Relaxed structures: CsSnSbBr6

Films of CsSnSbBr6 with (11-20) faces were cut to different thicknesses. Each has the bulk's composition, and bare surfaces. Indices refer to the conventional cell of the ordered crystal (P312). The in-plane lattice was held at the bulk's, and all atoms relaxed.

CsSnSbBr6 (P312), relaxed in PBEsol:
{"group": "P312", "cell": {"a": 7.434, "c": 7.932}, "sites": [["Br", "6l", 0.3797, 0.0161, 0.2889], ["Cs", "1a", 0, 0, 0], ["Sb", "1f", "2/3", "1/3", 0.5], ["Sn", "1d", "1/3", "2/3", 0.5]]}

The (11-20) surface of CsSnSbBr6 (P312), 3.7 Å film, relaxed in PBEsol:
9
Lattice="7.9317 0 0 0 12.8762 0 0 0 15.9437" pbc="T T F"
Br 4.824 12.548 6.048
Br 2.193 3.848 7.08
Br 2.003 9.298 7.061
Sn 3.966 2.109 7.972
Cs 0 6.465 7.972
Sb 3.966 10.856 7.972
Br 5.738 3.848 8.863
Br 5.929 9.298 8.883
Br 3.108 12.548 9.896

The (11-20) surface of CsSnSbBr6 (P312), 7.4 Å film, relaxed in PBEsol:
18
Lattice="7.9317 0 0 0 12.8762 0 0 0 19.661" pbc="T T F"
Br 2.013 9.034 6.701
Br 0.826 3.482 7.1
Br 1.434 12.757 7.589
Sn 2.992 2.237 8.049
Sb 3.305 10.819 8.172
Cs 0.246 6.599 8.714
Br 5.734 9.314 9.089
Br 5.903 3.658 9.398
Br 4.437 0.043 9.698
Br 3.495 6.481 9.963
Br 2.029 10.096 10.263
Br 2.198 2.876 10.572
Cs 7.686 0.161 10.947
Sb 4.627 4.381 11.489
Sn 4.939 8.675 11.612
Br 6.498 6.318 12.072
Br 7.105 9.92 12.561
Br 5.919 2.596 12.96

The (11-20) surface of CsSnSbBr6 (P312), 7.4 Å film, relaxed in r2SCAN:
18
Lattice="8.0566 0 0 0 13.002 0 0 0 19.661" pbc="T T F"
Br 2.068 9.189 6.667
Br 0.881 3.485 6.829
Br 1.425 12.826 7.584
Sn 2.945 2.28 7.967
Sb 3.297 10.957 8.23
Cs 0.33 6.615 8.678
Br 5.986 9.521 9.264
Br 6.056 3.615 9.409
Br 3.752 6.521 9.761
Br 4.305 0.02 9.9
Br 2.001 10.116 10.253
Br 2.071 3.02 10.398
Cs 7.726 0.114 10.983
Sb 4.76 4.456 11.431
Sn 5.112 8.781 11.694
Br 6.632 6.325 12.077
Br 7.176 9.986 12.832
Br 5.989 2.688 12.994

The (11-20) surface of CsSnSbBr6 (P312), 11.2 Å film, relaxed in PBEsol:
27
Lattice="7.9317 0 0 0 12.8762 0 0 0 23.3783" pbc="T T F"
Br 1.635 3.614 6.718
Br 0.611 9.39 6.762
Sb 2.503 10.494 8.133
Br 1.016 0.153 8.206
Sn 3.043 2.178 8.358
Br 3.771 8.212 8.53
Cs 0.198 6.213 8.639
Br 4.699 4.654 8.99
Br 4.69 11.613 9.961
Br 1.232 10.025 10.373
Br 1.75 3.09 10.608
Br 2.073 6.733 11.619
Cs 0 0.226 11.689
Sb 3.966 4.858 11.689
Sn 3.966 9.571 11.689
Br 5.859 6.733 11.759
Br 6.182 3.09 12.77
Br 6.7 10.025 13.005
Br 3.242 11.613 13.417
Br 3.233 4.654 14.388
Cs 7.734 6.213 14.739
Br 4.161 8.212 14.848
Sn 4.888 2.178 15.02
Br 6.916 0.153 15.173
Sb 5.428 10.494 15.245
Br 7.32 9.39 16.616
Br 6.297 3.614 16.66

The (11-20) surface of CsSnSbBr6 (P312), 11.2 Å film, relaxed in r2SCAN:
27
Lattice="8.0566 0 0 0 13.002 0 0 0 23.3783" pbc="T T F"
Br 1.626 3.662 6.558
Br 0.382 9.608 6.661
Sb 2.372 10.554 7.94
Br 0.903 0.196 8.108
Br 3.582 8.255 8.105
Sn 2.945 2.184 8.241
Cs 0.102 6.189 8.59
Br 4.696 4.741 8.96
Br 4.833 11.696 9.927
Br 1.254 10.108 10.261
Br 1.658 3.125 10.463
Br 2.156 6.718 11.549
Cs 0 0.226 11.689
Sb 4.028 4.879 11.689
Sn 4.028 9.85 11.689
Br 5.901 6.718 11.83
Br 6.399 3.125 12.915
Br 6.803 10.108 13.118
Br 3.224 11.696 13.452
Br 3.36 4.741 14.418
Cs 7.955 6.189 14.788
Sn 5.111 2.184 15.138
Br 7.154 0.196 15.271
Br 4.474 8.255 15.273
Sb 5.685 10.554 15.438
Br 7.674 9.608 16.717
Br 6.431 3.662 16.82
